Relaxed structures: LiSrSbS3

Films of LiSrSbS3 were cut with (001) or (010) faces. Each has the bulk's composition, and bare surfaces. The in-plane lattice was held at the bulk's, and all atoms relaxed.

The (001) surface of LiSrSbS3 (P21/c), 12.1 Å film, relaxed in PBE:
36
Lattice="6.0044 0 0 0 12.368 0 0 0 22.9851" pbc="T T F"
S 1.09 3.28 6.425
S 1.534 6.997 6.618
S 1.835 10.893 6.642
Sb 4.217 11.162 6.602
Sr 4.491 7.015 6.821
Li 4.799 2.948 7.049
S 4.448 0.782 8.124
Sb 1.496 4.98 8.116
Sr 1.471 0.976 8.238
Li 1.368 8.971 8.219
S 4.806 9.464 8.334
S 3.971 4.711 8.439
S 1.006 2.898 10.55
S 1.824 7.692 10.626
Sr 4.44 11.435 10.644
Li 4.502 3.384 10.743
Sb 4.255 7.363 10.712
S 1.459 11.579 10.706
Li 1.285 9.568 12.242
Sb 1.532 1.179 12.273
Sr 1.346 5.251 12.341
S 4.328 5.395 12.279
S 3.962 1.508 12.359
S 4.78 9.082 12.435
S 1.815 10.895 14.547
S 0.98 3.28 14.651
Sr 4.315 7.16 14.747
Li 4.419 2.787 14.766
S 1.339 6.966 14.861
Sb 4.291 11.164 14.869
Li 0.988 9.132 15.936
Sr 1.295 0.831 16.164
S 3.951 4.709 16.343
S 4.253 0.813 16.367
Sb 1.569 4.978 16.383
S 4.696 9.464 16.56

The (010) surface of LiSrSbS3 (P21/c), 12.4 Å film, relaxed in PBE:
24
Lattice="8.0832 0 0 -0.1079 6.0034 0 0 0 23.7298" pbc="T T F"
S 3.001 3.848 6.115
Sr 3.067 0.908 6.335
Sb 7.171 1.173 6.819
Li 1.196 4.193 7.533
Li 4.863 4.162 7.477
S 7.087 3.384 7.762
S 5.245 0.46 8.179
S 0.96 0.505 8.3
Sr 7.028 1.577 10.333
Sb 2.971 1.791 10.951
S 3.076 4.364 11.128
S 6.864 4.505 11.307
S 1.111 1.498 12.423
S 4.9 1.639 12.602
Sb 5.004 4.212 12.779
Sr 0.947 4.426 13.397
S 7.015 5.498 15.43
S 2.73 5.544 15.551
S 0.888 2.619 15.968
Li 6.78 1.811 16.197
Li 3.112 1.842 16.253
Sb 0.804 4.83 16.911
Sr 4.908 5.096 17.395
S 4.974 2.155 17.615
